Relaxed structures: WSe2

Biaxial strain was applied to WSe2 in the (0001) plane. Positive strain is tensile. The atoms and the rest of the lattice relaxed, so that the only stress is the imposed one.

WSe2 (P63/mmc), -3% biaxial strain in the (0001) plane, relaxed in PBE+D3(BJ) (VASP):
{"group": "P6_3/mmc", "cell": {"a": 3.182, "c": 12.943}, "sites": [["Se", "4f", "1/3", "2/3", 0.6168], ["W", "2c", "1/3", "2/3", 0.25]]}

WSe2 (P63/mmc), +1.5% biaxial strain in the (0001) plane, relaxed in PBE+D3(BJ) (VASP):
{"group": "P6_3/mmc", "cell": {"a": 3.33, "c": 12.717}, "sites": [["Se", "4f", "1/3", "2/3", 0.6188], ["W", "2c", "1/3", "2/3", 0.25]]}

WSe2 (P63/mmc), +3% biaxial strain in the (0001) plane, relaxed in PBE+D3(BJ) (VASP):
{"group": "P6_3/mmc", "cell": {"a": 3.379, "c": 12.648}, "sites": [["Se", "4f", "1/3", "2/3", 0.6195], ["W", "2c", "1/3", "2/3", 0.25]]}

WSe2 (P63/mmc), +3% biaxial strain in the (0001) plane, other dimensions held, relaxed in PBE+D3(BJ) (VASP):
{"group": "P6_3/mmc", "cell": {"a": 3.379, "c": 12.789}, "sites": [["Se", "4f", "1/3", "2/3", 0.6208], ["W", "2c", "1/3", "2/3", 0.25]]}
